Relaxed structures: WMoSi4

One point defect at a time was put into WMoSi4: Mo vacancy; B interstitial. The perfect cell has 24 atoms. Its lattice was held, and the atoms relaxed.

WMoSi4 (Pmmn), relaxed in PBE (VASP):
{"group": "Pmmn", "origin": 2, "cell": {"a": 3.224, "b": 7.868, "c": 6.451}, "sites": [["Mo", "2a", 0.25, 0.25, 0.6248], ["Si", "4e", 0.25, 0.5849, 0.1255], ["Si", "4e", 0.25, 0.585, 0.6245], ["W", "2a", 0.25, 0.25, 0.1252]]}

A neutral Mo vacancy in WMoSi4 (Pmmn), 24-atom cell, relaxed in PBE (VASP):
{"group": "Amm2", "cell": {"a": 7.868, "b": 6.447, "c": 12.902}, "sites": [["Mo", "2a", 0, 0, 0.8124], ["Mo", "4e", 0.5, 0.2483, 0.188], ["Si", "4c", 0.3325, 0, 0.0592], ["Si", "4c", 0.3325, 0, 0.5664], ["Si", "4c", 0.3335, 0, 0.8122], ["Si", "4c", 0.3359, 0, 0.312], ["Si", "8f", 0.1616, 0.2418, 0.1903], ["Si", "8f", 0.1618, 0.2421, 0.4348], ["W", "2a", 0, 0, 0.0634], ["W", "2a", 0, 0, 0.5616], ["W", "4e", 0.5, 0.2478, 0.4371]]}

A neutral B interstitial in WMoSi4 (Pmmn), 24-atom cell, relaxed in PBE (VASP):
25
Lattice="-6.4474 0 0 3.2237 0 6.451 0 7.8683 0" pbc="T T T"
W -3.214 0.018 0.81
W -0.01 0.018 0.81
B -4.836 1.903 0.797
Si -3.008 2.687 0.818
Si -0.216 2.687 0.818
Si -3.231 5.265 0.811
Si 0.007 5.265 0.811
Si -1.612 1.283 2.43
Mo -4.836 3.923 2.433
Si -4.836 6.532 2.413
Si -1.612 6.562 2.4
Mo -1.612 3.939 2.451
Si -4.836 1.27 2.675
Si -3.225 2.654 4.03
Si 0.001 2.654 4.03
Si -3.223 5.252 4.029
Si -0.001 5.252 4.029
Mo -3.226 7.85 4.026
Mo 0.002 7.85 4.026
Si -1.612 1.269 5.377
Si 1.612 1.285 5.634
W -1.612 3.926 5.634
W 1.612 3.941 5.617
Si -1.612 6.534 5.649
Si 1.612 6.563 5.663
